Relaxed structures: AgP2VSe6

Sheets with different numbers of (001) layers were taken from layered AgP2VSe6, stacked as in the bulk. Each sheet stands free in vacuum, and its atoms and in-plane lattice relaxed.

AgP2VSe6 (C2), spin-polarized, relaxed in r2SCAN+D3(BJ) (VASP):
{"group": "C2", "cell": {"a": 6.34, "b": 10.99, "c": 6.95, "beta": 107.12}, "sites": [["Ag", "2a", 0, 0.3346, 0], ["P", "4c", 0.0526, 0.0025, 0.1654], ["Se", "4c", 0.2217, 0.8286, 0.2605], ["Se", "4c", 0.2269, 0.6618, 0.7483], ["Se", "4c", 0.2483, 0.5198, 0.2524], ["V", "2a", 0, 0.6733, 0]]}

A sheet of AgP2VSe6 (C2), 1 layer, spin-polarized, relaxed in r2SCAN+D3(BJ) (VASP):
10
Lattice="6.3619 0.0138 0 -3.1443 5.4744 0 0 0 16.4704" pbc="T T F"
Se 0.893 1.938 6.517
Se 1.161 5.283 6.498
Se -1.876 3.76 6.554
P 0.044 0.001 7.135
Ag 3.162 1.816 8.235
V 0.137 3.719 8.235
P 0.023 0.037 9.335
Se -0.842 1.959 9.916
Se 2.004 3.815 9.972
Se -1.02 5.269 9.954

A sheet of AgP2VSe6 (C2), 1 layer, spin-polarized, relaxed in rev-vdW-DF2 (VASP):
10
Lattice="6.3711 0.0075 0 -3.1543 5.4919 0 0 0 16.4704" pbc="T T F"
Se 0.912 1.982 6.52
Se 1.118 5.28 6.499
Se -1.857 3.749 6.552
P 0.043 0.004 7.129
Ag 3.167 1.819 8.235
V 0.119 3.72 8.235
P 0.025 0.035 9.342
Se -0.852 1.999 9.918
Se 1.97 3.797 9.971
Se -0.983 5.281 9.95

A sheet of AgP2VSe6 (C2), 2 layers, spin-polarized, relaxed in r2SCAN+D3(BJ) (VASP):
20
Lattice="6.3544 0.0107 0 -3.1432 5.4726 0 0 0 23.0787" pbc="T T F"
Se 0.879 1.939 6.429
Se -1.877 3.753 6.531
Se 1.141 5.313 6.472
P -3.127 5.469 7.084
Ag 3.047 1.961 8.2
V 0.188 3.612 8.182
P 0.042 0.05 9.284
Se -0.985 5.307 9.832
Se -0.846 1.952 9.877
Se 1.979 3.837 9.951
Se 3.303 1.531 13.128
Se 0.252 0.041 13.202
Se -0.064 3.702 13.247
P -0.943 1.766 13.794
V 2.207 0.098 14.896
Ag 2.221 3.398 14.879
P -1.002 1.771 15.995
Se -1.855 3.715 16.548
Se 4.156 0.064 16.607
Se 1.11 1.537 16.65

A sheet of AgP2VSe6 (C2), 2 layers, spin-polarized, relaxed in rev-vdW-DF2 (VASP):
20
Lattice="6.3759 0.015 0 -3.1502 5.4847 0 0 0 23.0787" pbc="T T F"
Se 0.879 1.972 6.439
Se 1.117 5.295 6.498
Se -1.845 3.722 6.567
P -3.132 5.467 7.105
Ag 3.016 1.985 8.202
V 0.215 3.608 8.213
P 0.053 0.051 9.323
Se -0.933 5.316 9.849
Se -0.845 1.996 9.904
Se 1.966 3.824 9.994
Se 3.283 1.531 13.085
Se 0.288 0.023 13.174
Se -0.039 3.759 13.23
P -0.939 1.779 13.756
V 2.214 0.126 14.866
Ag 2.224 3.364 14.876
P -1.016 1.784 15.974
Se -1.875 3.774 16.512
Se 4.127 0.056 16.581
Se 1.136 1.524 16.64
